Tetragonal Na2FeCdAs2 from first principles

Na2FeCdAs2 was modelled from Na2FeZnAs2 (P-4m2; itself made from NaFeAs by substitution) by replacing Zn by Cd.

PBEsol: plane-wave DFT (VASP), gave the structure
SevenNet-0: machine-learned potential, relaxed for itself

Computing times, on virtual CPUs of a shared server
Method | k-points | One run
PBEsol (VASP) | 10×10×6 | 2.8 min on 2 CPUs
SevenNet-0 | n/a | under 1 s on 1 CPU
One run is the wall time to compute the 6-atom cell from scratch, at fixed geometry with those k-points, plus any analysis of its bands, orbitals and charges, which differs between methods.

The density of states is a broadened average over interpolated bands, and can be 20% or more from the value at the Fermi level itself. The spins were started parallel, and another order may lie lower.

The crystal is tetragonal (P-4m2). Its primitive cell in POSCAR format:
Na2FeCdAs2
1.0
4.1475 0 0
0 4.1475 0
0 0 7.209
Na Fe Cd As
2 1 1 2
Direct
0.5 0 0.3534
0 0.5 0.6466
0.5 0.5 0
0 0 0
0 0.5 0.2238
0.5 0 0.7762

Property | PBEsol | SevenNet-0
Formation energy (eV/atom) | −0.153 | −0.174
Spin moment per atom (μB) | 0.58 | n/a
Volume per atom (Å³) | 20.67 | 21.67
Bulk modulus (GPa) | n/a | 24
Density of states at E_F (states/eV per atom) | 0.74 | n/a

It has no band gap in PBEsol, and the states at the Fermi level are mainly Fe d.

At 0 K, SevenNet-0 finds it unstable, with imaginary vibration in a supercell of 24 atoms (down to 46i cm⁻¹).